LaSnN (P4/nmm)

LaSnN was modelled from LaSnO (P4/nmm) by replacing O by N.

Method
The geometry is from r2SCAN (our DFT code, 500 eV cutoff) under symmetry constraints. Values from PBEsol (our DFT code) follow a separate relaxation.

Computing times, on virtual CPUs of a shared AMD EPYC server
Method | k-points | One run
r2SCAN (our DFT code) | 10×10×5 | 44 s on 1 CPU
PBEsol (our DFT code) | 10×10×5 | 32 s on 1 CPU
MS2 (VASP) | 10×10×5 | not given
HSE06 (our DFT code) | 8×8×4 | 45 s on 4 CPUs
HISS+SOC (our DFT code) | 8×8×4 | 3.5 min on 16 CPUs
One run is the wall time to compute the 6-atom cell from scratch, at fixed geometry with those k-points, plus any analysis of its bands, orbitals and charges, which differs between methods.

The plasma energy is the unscreened one, from the bands' slopes on the Fermi surface, which was sampled on a fine grid of its own, and not on the k-mesh. It is not the plasmon's energy, which is shifted by transitions between bands. Among metals that have been measured, Drude fits to optical data mostly come within 10% of such values for simple and noble metals. They are up to about 40% lower for transition metals and their compounds, and lower still for strongly correlated ones. The mean over directions is a root mean square, and can be far from the value in any one direction: here the values in the basal plane and along c differ by a factor of up to 5.2. In so anisotropic a metal, the value for the direction that conducts least is rough, and can be off twofold or more. The resistivity is only the part that phonons cause in a perfect, ordered crystal, by the Boltzmann equation with harmonic phonons and no thermal expansion. In tests, half of 74 compounds measured 1.1 to 2 times r2SCAN's value, or 1.2 to 2.1 times PBEsol's, in part from their defects. A quarter measured more, carbides often several times as much, and a few about a third less than was computed. With a mean free path under about 3 nm a real metal's resistivity begins to saturate. That is left out, and may be why PBEsol puts titanium's and vanadium's about 25% high. Vanadium's is 60% high in r2SCAN, which makes its coupling too strong. The mean over directions is the inverse of the mean conductivity, and is near a polycrystal's value.

Structure
The crystal is tetragonal (P4/nmm). Its primitive cell in JSON:
{"lattice_angstrom": [[4.1924, 0.0, 0.0], [0.0, 4.1924, 0.0], [0.0, 0.0, 8.8322]], "species": ["N", "N", "Sn", "Sn", "La", "La"], "fractional": [[0.0, 0.0, 0.0], [0.5, 0.5, 0.0], [0.5, 0.0, 0.5542], [0.0, 0.5, 0.4458], [0.5, 0.0, 0.1255], [0.0, 0.5, 0.8745]]}

Properties
Property | r2SCAN | PBEsol
Formation energy (eV/atom) | −0.768 | −0.730
Volume per atom (Å³) | 25.87 | 24.39
Resistivity from phonons at 300 K (mean over directions), in μΩ cm | n/a | 69.3
Drude plasma energy (mean over directions), in eV | 4.39 | 4.17

It has no band gap in r2SCAN, and the states at the Fermi level are mainly N p and Sn p. It has none in HSE06 or HISS+SOC either. GAM in the program VASP disagrees on the formation energy, giving −0.374 eV/atom. The machine-learned potential MACE-MPA-0 disagrees on the volume per atom, giving 28.55 Å³.

Stability
At 0 K, r2SCAN finds an imaginary vibration in a supercell of 432 atoms, which may only come from too few k-points, though the hybrid HSE06 in our DFT code finds no imaginary vibration at the zone centre.